Relaxed structures: As

In a sheet of pure As, every As atom was replaced by F, Cl, Sb or I. Each began in the structure of As, and the atoms and the in-plane lattice relaxed within its symmetry.

A sheet of Sb, relaxed in PBE (VASP):
4
Lattice="4.872 0 0 0 4.3649 0 0 0 15.78" pbc="T T F"
Sb 2.67 0 6.48
Sb 4.638 2.182 6.48
Sb 2.202 0 9.3
Sb 0.234 2.182 9.3

A sheet of I, unstable to distortion according to a learned potential, relaxed in PBE (VASP) (doubtful):
4
Lattice="4.3925 0 0 0 4.7446 0 0 0 15.78" pbc="T T F"
I 2.196 0 5.283
I 0 2.372 5.283
I 2.196 0 10.497
I 0 2.372 10.497
